PtCo3B2 (Fmm2)

This crystal was modelled from MnCo3B2 (Fmm2; itself made from Co2B by substitution) by replacing Mn by Ni, then replacing Ni by Pt.

r2SCAN: meta-GGA DFT (VASP), gave the structure
PBEsol: plane-wave DFT (VASP), relaxed for itself
PET-OMat-S: machine-learned potential, relaxed for itself

Computing times, on virtual CPUs of a shared Intel Xeon server
Method | k-points | One run
r2SCAN (VASP) | 11×11×11 | not given
r2SCAN (GPAW) | 11×11×11 | 9.4 min on 8 CPUs
PBEsol (VASP) | 11×11×11 | not given
PET-OMat-S | n/a | under 1 s on 1 CPU
PBEsol+DMFT (w2dynamics) | 12×12×12 | not given
One run is the wall time to compute the 6-atom cell from scratch, at fixed geometry with those k-points, plus any analysis of its bands, orbitals and charges, which differs between methods. DMFT's k-points and times are for primitive cells, which can have fewer atoms, and one run covers its bands and all the iterations of its loop.

r2SCAN tends to overstate a metal's moments. Bulk PtCo3B2 was computed with parallel spins. At its relaxed geometry under PBEsol, the lower of two antiparallel starts ends within 15 meV per magnetic atom, so the true order is left open. That test may not hold for r2SCAN, which finds much larger moments.

The crystal is orthorhombic (Fmm2). Its primitive cell in POSCAR format:
PtCo3B2
1.0
0 -3.5897 -3.69
2.1924 0 -3.69
2.1924 -3.5897 0
B Pt Co
2 1 3
Direct
0.7427 0.7427 0.7573
0.2427 0.2427 0.2573
0.3376 0.3376 0.6624
0.83 0.1771 0.8229
0.1771 0.83 0.17
0.6699 0.6699 0.3301

At 0 K, PET-OMat-S finds it unstable, with imaginary vibration in a supercell of 48 atoms (down to 71i cm⁻¹).

Property | Method and value
Formation energy (eV/atom) | r2SCAN gives −0.120, PBEsol gives −0.190, PET-OMat-S gives −0.154
Spin moment per atom (μB) | r2SCAN gives 0.71, PBEsol gives 0.47
Volume per atom (Å³) | r2SCAN gives 9.68, PBEsol gives 9.34, PET-OMat-S gives 9.67
Bulk modulus (GPa) | PET-OMat-S gives 251

It has no band gap in r2SCAN, and the states at the Fermi level are mainly Co d. Dynamical mean-field theory (PBEsol+DMFT in w2dynamics; U = 7.3 eV and J = 0.88 eV on Co d) describes the paramagnet at 600 K. Such results depend on U and J. The paramagnet is a Fermi liquid. It has a mass enhancement of 1.9 and no large unscreened d moment.